Computed properties of CdZnSi2O6 (R3)

CdZnSi2O6 was built from CdZnSn2O6 (R3; itself made from CdSnO3 by substitution) by replacing Sn by Si.

Structure relaxed by PBEsol in our DFT code. Also run on that structure: the hybrid HSE06@PBE (GPAW). Relaxed separately: the machine-learned potential SevenNet-l3i5.

Computing times, on virtual CPUs of a shared Intel Xeon (Granite Rapids) server
Method | k-points | One run
PBEsol (our DFT code) | 6×6×6 | 52 s on 1 CPU
HSE06@PBE (GPAW) | 3×3×3 | not given
SevenNet-l3i5 | n/a | 1 s on 1 CPU
One run is the wall time to compute the 10-atom cell from scratch, at fixed geometry with those k-points, plus any analysis of its bands, orbitals and charges, which differs between methods.

The HSE06@PBE k-mesh misses a band edge, which was reached by a step of 0.14 eV along the PBEsol bands.

{"space_group": "R3 (No. 146, hexagonal axes)", "abc_angstrom": [4.832, 4.832, 14.492], "angles": [90, 90, 120], "sites": [["O", "9b", 0.3408, 0.2708, 0.0992], ["O", "9b", 0.3271, 0.0356, 0.2369], ["Zn", "3a", 0, 0, 0.6242], ["Cd", "3a", 0, 0, 0.3675], ["Si", "3a", 0, 0, 0.162], ["Si", "3a", 0, 0, 0.838]]}

Zn has 3 O at 1.96 Å; Cd has 6 O at 2.15 to 2.42 Å; Si has 6 O at 1.76 to 1.85 Å.

At 0 K, SevenNet-l3i5 finds no imaginary vibration in a supercell of 80 atoms.

Property | Method and value
Band gap (eV) | PBEsol gives 3.00, HSE06@PBE gives 4.80
Formation energy (eV/atom) | PBEsol gives −2.155, SevenNet-l3i5 gives −2.035
Volume per atom (Å³) | PBEsol gives 9.77, SevenNet-l3i5 gives 10.60
Bulk modulus (GPa) | SevenNet-l3i5 gives 117
Harmonic-mean electron mass (m_e) | PBEsol gives 0.318

In PBEsol the gap is indirect; the valence edge is mainly O p; the conduction edge is mainly O s and Zn s.